Relaxed structures: In4PAs2Sb

In In4PAs2Sb, one As atom in 8 (site 2 of 2) was replaced by C, N or Si. All runs used one cell of 32 atoms, in which the atoms and the lattice relaxed.

In4PAs2Sb (I-4), relaxed in HSEsol+SOC:
{"group": "I-4", "cell": {"a": 6.105, "c": 12.181}, "sites": [["As", "2a", 0, 0, 0], ["As", "2d", 0, 0.5, 0.75], ["In", "8g", 0.2337, 0.7552, 0.1311], ["P", "2c", 0, 0.5, 0.25], ["Sb", "2b", 0, 0, 0.5]]}

C substituting for As (site 2 of 2) in In4PAs2Sb (I-4), 1 in 8, relaxed in r2SCAN:
{"group": "I-4", "cell": {"a": 8.592, "c": 24.572}, "sites": [["As", "2a", 0, 0, 0], ["As", "2b", 0, 0, 0.5], ["As", "2c", 0, 0.5, 0.25], ["As", "8g", 0.2407, 0.2561, 0.6278], ["C", "2d", 0, 0.5, 0.75], ["In", "8g", 0.0085, 0.2803, 0.7002], ["In", "8g", 0.0101, 0.7423, 0.9411], ["In", "8g", 0.0116, 0.2398, 0.1907], ["In", "8g", 0.0134, 0.7492, 0.4373], ["P", "4e", 0, 0, 0.2526], ["P", "4f", 0, 0.5, 0.0036], ["Sb", "8g", 0.2432, 0.7476, 0.6274]]}

C substituting for As (site 2 of 2) in In4PAs2Sb (I-4), 1 in 8, relaxed in PBEsol:
{"group": "I-4", "cell": {"a": 8.55, "c": 24.475}, "sites": [["As", "2a", 0, 0, 0], ["As", "2b", 0, 0, 0.5], ["As", "2c", 0, 0.5, 0.25], ["As", "8g", 0.24, 0.2563, 0.628], ["C", "2d", 0, 0.5, 0.75], ["In", "8g", 0.0084, 0.2804, 0.7006], ["In", "8g", 0.0101, 0.7419, 0.9412], ["In", "8g", 0.0117, 0.2393, 0.1908], ["In", "8g", 0.0136, 0.7491, 0.4373], ["P", "4e", 0, 0, 0.2529], ["P", "4f", 0, 0.5, 0.0037], ["Sb", "8g", 0.2427, 0.7476, 0.6275]]}

C substituting for As (site 2 of 2) in In4PAs2Sb (I-4), 1 in 8, relaxed in HSE06:
{"group": "I-4", "cell": {"a": 8.583, "c": 24.574}, "sites": [["As", "2a", 0, 0, 0], ["As", "2b", 0, 0, 0.5], ["As", "2c", 0, 0.5, 0.25], ["As", "8g", 0.2408, 0.2561, 0.6279], ["C", "2d", 0, 0.5, 0.75], ["In", "8g", 0.0084, 0.2806, 0.7003], ["In", "8g", 0.01, 0.7421, 0.9411], ["In", "8g", 0.0113, 0.2396, 0.1907], ["In", "8g", 0.0131, 0.7492, 0.4372], ["P", "4e", 0, 0, 0.2526], ["P", "4f", 0, 0.5, 0.0036], ["Sb", "8g", 0.2429, 0.7475, 0.6275]]}

N substituting for As (site 2 of 2) in In4PAs2Sb (I-4), 1 in 8, relaxed in r2SCAN:
{"group": "I-4", "cell": {"a": 8.644, "c": 24.253}, "sites": [["As", "2a", 0, 0, 0], ["As", "2b", 0, 0, 0.5], ["As", "2c", 0, 0.5, 0.25], ["As", "8g", 0.2404, 0.2596, 0.6284], ["In", "8g", 0.0076, 0.2785, 0.6998], ["In", "8g", 0.0103, 0.7402, 0.9424], ["In", "8g", 0.0119, 0.2408, 0.1907], ["In", "8g", 0.0135, 0.7527, 0.4356], ["N", "2d", 0, 0.5, 0.75], ["P", "4e", 0, 0, 0.2517], ["P", "4f", 0, 0.5, 0.0062], ["Sb", "8g", 0.244, 0.256, 0.8723]]}

N substituting for As (site 2 of 2) in In4PAs2Sb (I-4), 1 in 8, relaxed in PBEsol:
{"group": "I-4", "cell": {"a": 8.608, "c": 24.115}, "sites": [["As", "2a", 0, 0, 0], ["As", "2b", 0, 0, 0.5], ["As", "2c", 0, 0.5, 0.25], ["As", "8g", 0.2398, 0.26, 0.6285], ["In", "8g", 0.0073, 0.2786, 0.7], ["In", "8g", 0.0102, 0.7396, 0.9427], ["In", "8g", 0.0122, 0.2403, 0.1907], ["In", "8g", 0.0137, 0.7527, 0.4354], ["N", "2d", 0, 0.5, 0.75], ["P", "4e", 0, 0, 0.2521], ["P", "4f", 0, 0.5, 0.0065], ["Sb", "8g", 0.2439, 0.2559, 0.8723]]}

N substituting for As (site 2 of 2) in In4PAs2Sb (I-4), 1 in 8, relaxed in HSE06:
{"group": "I-4", "cell": {"a": 8.631, "c": 24.185}, "sites": [["As", "2a", 0, 0, 0], ["As", "2b", 0, 0, 0.5], ["As", "2c", 0, 0.5, 0.25], ["As", "8g", 0.2403, 0.7406, 0.8716], ["In", "8g", 0.0069, 0.2788, 0.6991], ["In", "8g", 0.01, 0.7401, 0.9424], ["In", "8g", 0.0122, 0.2406, 0.1908], ["In", "8g", 0.013, 0.7527, 0.4354], ["N", "2d", 0, 0.5, 0.75], ["P", "4e", 0, 0, 0.2519], ["P", "4f", 0, 0.5, 0.0062], ["Sb", "8g", 0.2437, 0.2548, 0.8723]]}

N substituting for As (site 2 of 2) in In4PAs2Sb (I-4), 1 in 8, relaxed in HSEsol+SOC:
{"group": "I-4", "cell": {"a": 8.542, "c": 24.004}, "sites": [["As", "2a", 0, 0, 0], ["As", "2b", 0, 0, 0.5], ["As", "2c", 0, 0.5, 0.25], ["As", "8g", 0.24, 0.2598, 0.6285], ["In", "8g", 0.0075, 0.2788, 0.6999], ["In", "8g", 0.0102, 0.7399, 0.9426], ["In", "8g", 0.0119, 0.2408, 0.1906], ["In", "8g", 0.0133, 0.7529, 0.4354], ["N", "2d", 0, 0.5, 0.75], ["P", "4e", 0, 0, 0.2518], ["P", "4f", 0, 0.5, 0.0064], ["Sb", "8g", 0.2436, 0.2562, 0.8722]]}

Si substituting for As (site 2 of 2) in In4PAs2Sb (I-4), 1 in 8, relaxed in r2SCAN:
{"group": "I-4", "cell": {"a": 8.691, "c": 24.787}, "sites": [["As", "2a", 0, 0, 0], ["As", "2b", 0, 0, 0.5], ["As", "2c", 0, 0.5, 0.25], ["As", "8g", 0.2482, 0.7504, 0.3751], ["In", "8g", 0.0106, 0.7458, 0.9397], ["In", "8g", 0.0107, 0.7429, 0.4413], ["In", "8g", 0.0108, 0.243, 0.1908], ["In", "8g", 0.0123, 0.2515, 0.6924], ["P", "4e", 0, 0, 0.2509], ["P", "4f", 0, 0.5, 0.5013], ["Sb", "8g", 0.248, 0.2485, 0.3746], ["Si", "2d", 0, 0.5, 0.75]]}

Si substituting for As (site 2 of 2) in In4PAs2Sb (I-4), 1 in 8, relaxed in PBEsol:
{"group": "I-4", "cell": {"a": 8.651, "c": 24.648}, "sites": [["As", "2a", 0, 0, 0], ["As", "2b", 0, 0, 0.5], ["As", "2c", 0, 0.5, 0.25], ["As", "8g", 0.248, 0.7506, 0.375], ["In", "8g", 0.0105, 0.7457, 0.9397], ["In", "8g", 0.0106, 0.7425, 0.4414], ["In", "8g", 0.0108, 0.2428, 0.1908], ["In", "8g", 0.0125, 0.2512, 0.6926], ["P", "4e", 0, 0, 0.251], ["P", "4f", 0, 0.5, 0.5014], ["Sb", "8g", 0.2478, 0.2482, 0.3745], ["Si", "2d", 0, 0.5, 0.75]]}

Si substituting for As (site 2 of 2) in In4PAs2Sb (I-4), 1 in 8, relaxed in HSE06:
{"group": "I-4", "cell": {"a": 8.691, "c": 24.755}, "sites": [["As", "2a", 0, 0, 0], ["As", "2b", 0, 0, 0.5], ["As", "2c", 0, 0.5, 0.25], ["As", "8g", 0.2483, 0.7505, 0.375], ["In", "8g", 0.0104, 0.7455, 0.9397], ["In", "8g", 0.0106, 0.7429, 0.4411], ["In", "8g", 0.0106, 0.2431, 0.1908], ["In", "8g", 0.012, 0.2507, 0.6924], ["P", "4e", 0, 0, 0.2507], ["P", "4f", 0, 0.5, 0.5011], ["Sb", "8g", 0.2482, 0.2485, 0.3746], ["Si", "2d", 0, 0.5, 0.75]]}
